Tetragonal CoPtCuAl5 from first principles

The starting structure is that of CuAl3 (P4/mmm), with 1/2 of the Cu replaced by Pt and 1/6 of the Al replaced by Co in one ordered arrangement.

How was it computed?
r2SCAN: meta-GGA DFT (VASP), gave the structure
PBEsol: plane-wave DFT (VASP), relaxed for itself
PET-OMat-S: machine-learned potential, relaxed for itself

Computing times, on virtual CPUs of a shared Intel Xeon server
Method | k-points | One run
r2SCAN (VASP) | 14×14×3 | not given
PBEsol (VASP) | 14×14×3 | not given
SCAN (VASP) | 14×14×3 | not given
RPA@PBEsol (VASP) | n/a | not given
PET-OMat-S | n/a | under 1 s on 1 CPU
PBEsol+DMFT (w2dynamics) | 14×14×4 | 6.1 min on 8 CPUs
One run is the wall time to compute the 8-atom cell from scratch, at fixed geometry with those k-points, plus any analysis of its bands, orbitals and charges, which differs between methods. The RPA's time for a cell covers about twenty starts of its program, on the primitive cell and several k-meshes, which count as one run. DMFT's k-points and times are for primitive cells, which can have fewer atoms, and one run covers its bands and all the iterations of its loop.

r2SCAN tends to overstate a metal's moments. Optical values are for the mean permittivity over polarisations, from direct transitions, broadened by 0.1 eV or more, and lack excitons, local fields and phonons. They have a k-mesh of their own (28×28×6), which can leave them a few per cent off. Free electrons have Gaussian fillings of 0.2 eV here, and an assumed damping of 0.1 eV. In tests on known metals, the reflectance of orange or red light was typically 5 points off, but up to 30 in coloured ones such as copper and gold. The spins were started parallel, and another order may lie lower.

Where are the atoms?
data_CoPtCuAl5
_symmetry_space_group_name_H-M 'P4mm'
_symmetry_Int_Tables_number 99
_cell_length_a 2.858
_cell_length_b 2.858
_cell_length_c 13.491
_cell_angle_alpha 90
_cell_angle_beta 90
_cell_angle_gamma 90
loop_
_atom_site_label
_atom_site_fract_x
_atom_site_fract_y
_atom_site_fract_z
Al1 0.5 0.5 0.1438
Al2 0.5 0.5 0.3473
Al3 0 0 0.754
Al4 0.5 0.5 0.6034
Al5 0.5 0.5 0.9065
Co1 0 0 0.2439
Cu1 0 0 0.0267
Pt1 0 0 0.4744

What does the calculation predict?
Property | Method and value
Formation energy (eV/atom) | r2SCAN gives −0.445, PBEsol gives −0.440, PET-OMat-S gives −0.432
Spin moment per atom (μB) | r2SCAN gives 0.10, PBEsol gives 0.02
Volume per atom (Å³) | r2SCAN gives 13.78, PBEsol gives 13.73, PET-OMat-S gives 14.05
Reflectance at 589 nm (%) | r2SCAN gives 67.3, PBEsol gives 69.8

It has no band gap in r2SCAN. r2SCAN-L in the program VASP has no result, as it failed a test of convergence. OFR2 in the program VASP has no result, as it failed a test of convergence. Dynamical mean-field theory (PBEsol+DMFT in w2dynamics; U = 7.3 eV and J = 0.88 eV on Co d) describes the paramagnet at 600 K. Such results depend on U and J. The paramagnet is a Fermi liquid. It has a mass enhancement of 1.3 and no large unscreened d moment.

What is known of its stability?
At 0 K, PET-OMat-S finds no imaginary vibration in a supercell of 32 atoms. The RPA's numerical error is about 5 meV per atom in a crystal with a clear gap and 15 in one without, or at times three times that, so it doesn't resolve smaller differences. Its formation energies count from magnetic elements whose own energies can be 0.1 to 0.2 eV per atom off. In RPA@PBEsol (VASP), at the r2SCAN geometry and so with some strain energy, this crystal's formation energy from the elements is −0.397 eV/atom.